Y8Te3Se (Amm2)

This crystal was built from Sc2Te (I4/mmm) by replacing 25% of the Te by Se in an ordered pattern, then replacing Sc by Y.

Method
We optimised the atoms and lattice with plane-wave PBEsol in our DFT code, keeping the symmetry. We then ran the hybrid HSE06 (our DFT code) on the result. For comparison we relaxed it with the machine-learned potential MACE-MPA-0 and r2SCAN (our DFT code).

Computing times, on virtual CPUs of a shared AMD EPYC server
Method | k-points | One run
PBEsol (our DFT code) | 6×6×6 | 1.9 min on 1 CPU
r2SCAN (our DFT code) | 6×6×6 | 1.9 min on 1 CPU
mBEEF (VASP) | 6×6×6 | not given
HSE06 (our DFT code) | 6×6×6 | 88 s on 12 CPUs
HISS (our DFT code) | 6×6×6 | 1.8 min on 12 CPUs
MACE-MPA-0 | n/a | under 1 s on 1 CPU
One run is the wall time to compute the 12-atom cell from scratch, at fixed geometry with those k-points, plus any analysis of its bands, orbitals and charges, which differs between methods.

HSE06 tends to make a metal's bands too wide and its moments too large, so a GGA is often nearer to measurement. The density of states is a broadened average over interpolated bands, and can be 20% or more from the value at the Fermi level itself.

Properties
Property | PBEsol | HSE06 | MACE-MPA-0 | r2SCAN
Formation energy (eV/atom) | −0.945 | n/a | −0.871 | −0.998
Volume per atom (Å³) | 25.52 | n/a | 26.89 | 26.73
Bulk modulus (GPa) | 67 | n/a | n/a | 63
Density of states within 0.4 eV of E_F (states/eV per atom) | 0.80 | 0.61 | n/a | 0.74
Shear modulus (GPa) | 33 | n/a | n/a | 34
Debye temperature from elasticity (K) | 257 | n/a | n/a | 264

It has no band gap in PBEsol, and the states at the Fermi level are mainly Y d. It has none in HSE06 or HISS either.

Stability
At 0 K, PBEsol finds no imaginary vibration at the zone centre, though MACE-MPA-0 finds it unstable, with imaginary vibration at the zone centre (down to 33i cm⁻¹).

Structure
The crystal is orthorhombic (Amm2). Its primitive cell in fractional coordinates:
a, b, c = 6.027, 6.027, 8.955 Å; α, β, γ = 109.66°, 90°, 90°
Y 0.7521 0.25 0.9959
Y 0.2479 0.7458 0.9959
Y 0.2479 0.25 0.9959
Y 0.7521 0.7458 0.9959
Y 0 0.1855 0.371
Y 0.5 0.681 0.3619
Y 0.5 0.3207 0.6413
Y 0 0.821 0.6421
Se 0 0.3636 0.7271
Te 0.5 0.8615 0.7229
Te 0.5 0.1371 0.2741
Te 0 0.638 0.276